Relaxed structures: K2Ca2SbBi

In K2Ca2SbBi, one Bi atom in 4 was replaced by Ge, As or Te. All runs used one cell of 24 atoms, in which the atoms and the lattice relaxed.

K2Ca2SbBi (P4mm), relaxed in r2SCAN+D3(BJ)-ATM:
{"group": "P4mm", "cell": {"a": 5.316, "c": 8.295}, "sites": [["Bi", "1a", 0, 0, 0.5738], ["Ca", "2c", 0, 0.5, 0.3605], ["K", "1a", 0, 0, 0.9996], ["K", "1b", 0.5, 0.5, 0.7315], ["Sb", "1b", 0.5, 0.5, 0.1575]]}

Ge substituting for Bi in K2Ca2SbBi (P4mm), 1 in 4, spin-polarized, relaxed in r2SCAN:
{"group": "I4mm", "cell": {"a": 10.726, "c": 16.499}, "sites": [["Bi", "2a", 0, 0, 0.7143], ["Bi", "4b", 0, 0.5, 0.2122], ["Ca", "8d", 0, 0.2482, 0.3146], ["Ca", "8d", 0, 0.2501, 0.8209], ["Ge", "2a", 0, 0, 0.228], ["K", "2a", 0, 0, 0.0129], ["K", "2a", 0, 0, 0.4987], ["K", "4b", 0, 0.5, 0.4979], ["K", "8c", 0.245, 0.245, 0.6346], ["Sb", "8c", 0.2486, 0.2486, 0.4196]]}

Ge substituting for Bi in K2Ca2SbBi (P4mm), 1 in 4, spin-polarized, relaxed in PBEsol:
{"group": "I4mm", "cell": {"a": 10.54, "c": 16.518}, "sites": [["Bi", "2a", 0, 0, 0.712], ["Bi", "4b", 0, 0.5, 0.2117], ["Ca", "8d", 0, 0.2449, 0.3174], ["Ca", "8d", 0, 0.2498, 0.8205], ["Ge", "2a", 0, 0, 0.2236], ["K", "2a", 0, 0, 0.0107], ["K", "2a", 0, 0, 0.4973], ["K", "4b", 0, 0.5, 0.4979], ["K", "8c", 0.2466, 0.2466, 0.6336], ["Sb", "8c", 0.2494, 0.2494, 0.4211]]}

Ge substituting for Bi in K2Ca2SbBi (P4mm), 1 in 4, spin-polarized, relaxed in r2SCAN+D3(BJ)-ATM:
{"group": "I4mm", "cell": {"a": 10.64, "c": 16.397}, "sites": [["Bi", "2a", 0, 0, 0.7133], ["Bi", "4b", 0, 0.5, 0.211], ["Ca", "8d", 0, 0.2482, 0.3146], ["Ca", "8d", 0, 0.2501, 0.8209], ["Ge", "2a", 0, 0, 0.2265], ["K", "2a", 0, 0, 0.0129], ["K", "2a", 0, 0, 0.4987], ["K", "4b", 0, 0.5, 0.4975], ["K", "8c", 0.2458, 0.2458, 0.6349], ["Sb", "8c", 0.2485, 0.2485, 0.4208]]}

As substituting for Bi in K2Ca2SbBi (P4mm), 1 in 4, relaxed in r2SCAN:
{"group": "I4mm", "cell": {"a": 10.671, "c": 16.493}, "sites": [["As", "2a", 0, 0, 0.2317], ["Bi", "2a", 0, 0, 0.7126], ["Bi", "4b", 0, 0.5, 0.2119], ["Ca", "8d", 0, 0.2438, 0.3148], ["Ca", "8d", 0, 0.2501, 0.821], ["K", "2a", 0, 0, 0.0187], ["K", "2a", 0, 0, 0.4959], ["K", "4b", 0, 0.5, 0.4969], ["K", "8c", 0.2428, 0.2428, 0.6335], ["Sb", "8c", 0.2485, 0.2485, 0.4198]]}

As substituting for Bi in K2Ca2SbBi (P4mm), 1 in 4, relaxed in PBEsol:
{"group": "I4mm", "cell": {"a": 10.56, "c": 16.343}, "sites": [["As", "2a", 0, 0, 0.2311], ["Bi", "2a", 0, 0, 0.7119], ["Bi", "4b", 0, 0.5, 0.2113], ["Ca", "8d", 0, 0.2439, 0.3148], ["Ca", "8d", 0, 0.2501, 0.8212], ["K", "2a", 0, 0, 0.018], ["K", "2a", 0, 0, 0.4954], ["K", "4b", 0, 0.5, 0.4965], ["K", "8c", 0.243, 0.243, 0.6339], ["Sb", "8c", 0.2484, 0.2484, 0.4204]]}

As substituting for Bi in K2Ca2SbBi (P4mm), 1 in 4, relaxed in r2SCAN+D3(BJ)-ATM:
{"group": "I4mm", "cell": {"a": 10.581, "c": 16.396}, "sites": [["As", "2a", 0, 0, 0.23], ["Bi", "2a", 0, 0, 0.7116], ["Bi", "4b", 0, 0.5, 0.2108], ["Ca", "8d", 0, 0.2439, 0.3149], ["Ca", "8d", 0, 0.2501, 0.8209], ["K", "2a", 0, 0, 0.0177], ["K", "2a", 0, 0, 0.4963], ["K", "4b", 0, 0.5, 0.4967], ["K", "8c", 0.2442, 0.2442, 0.6339], ["Sb", "8c", 0.2485, 0.2485, 0.421]]}

Te substituting for Bi in K2Ca2SbBi (P4mm), 1 in 4, spin-polarized, relaxed in r2SCAN:
{"group": "I4mm", "cell": {"a": 10.646, "c": 16.857}, "sites": [["Bi", "2a", 0, 0, 0.7124], ["Bi", "4b", 0, 0.5, 0.2121], ["Ca", "8d", 0, 0.2493, 0.8203], ["Ca", "8d", 0, 0.2528, 0.3207], ["K", "2a", 0, 0, 0.0021], ["K", "2a", 0, 0, 0.5002], ["K", "4b", 0, 0.5, 0.0003], ["K", "8c", 0.2401, 0.2401, 0.6325], ["Sb", "8c", 0.2487, 0.2487, 0.4205], ["Te", "2a", 0, 0, 0.2176]]}

Te substituting for Bi in K2Ca2SbBi (P4mm), 1 in 4, spin-polarized, relaxed in PBEsol:
{"group": "I4mm", "cell": {"a": 10.532, "c": 16.696}, "sites": [["Bi", "2a", 0, 0, 0.7118], ["Bi", "4b", 0, 0.5, 0.2112], ["Ca", "8d", 0, 0.2494, 0.8204], ["Ca", "8d", 0, 0.2529, 0.3206], ["K", "2a", 0, 0, 0.002], ["K", "2a", 0, 0, 0.4995], ["K", "4b", 0, 0.5, 0.4997], ["K", "8c", 0.24, 0.24, 0.633], ["Sb", "8c", 0.2486, 0.2486, 0.4212], ["Te", "2a", 0, 0, 0.2177]]}

Te substituting for Bi in K2Ca2SbBi (P4mm), 1 in 4, spin-polarized, relaxed in r2SCAN+D3(BJ)-ATM:
{"group": "I4mm", "cell": {"a": 10.553, "c": 16.763}, "sites": [["Bi", "2a", 0, 0, 0.7115], ["Bi", "4b", 0, 0.5, 0.2111], ["Ca", "8d", 0, 0.2494, 0.8202], ["Ca", "8d", 0, 0.2523, 0.3207], ["K", "2a", 0, 0, 0.0015], ["K", "2a", 0, 0, 0.5007], ["K", "4b", 0, 0.5, 0.0002], ["K", "8c", 0.2412, 0.2412, 0.6327], ["Sb", "8c", 0.2488, 0.2488, 0.4218], ["Te", "2a", 0, 0, 0.2153]]}
